Relaxed structures: WMoO6

In WMoO6, every Mo atom was replaced by Cr, Se or Te. Each began in the structure of WMoO6, and the atoms and the lattice relaxed within its symmetry.

WTeO6 (Fm-3m), unstable to distortion according to a learned potential, relaxed in PBEsol:
{"group": "Fm-3m", "cell": {"a": 7.57}, "sites": [["O", "24e", 0, 0, 0.2505], ["Te", "4a", 0, 0, 0], ["W", "4b", 0, 0, 0.5]]}

WSeO6 (P4/nmm), held on the lattice of WMoO6, relaxed in PBEsol:
{"group": "P4/nmm", "origin": 2, "cell": {"a": 5.288, "c": 7.978}, "sites": [["O", "2c", 0.25, 0.25, 0.479], ["O", "2c", 0.25, 0.25, 0.9997], ["O", "8j", 0.0108, 0.0108, 0.7593], ["Se", "2c", 0.25, 0.25, 0.7925], ["W", "2c", 0.25, 0.25, 0.2634]]}
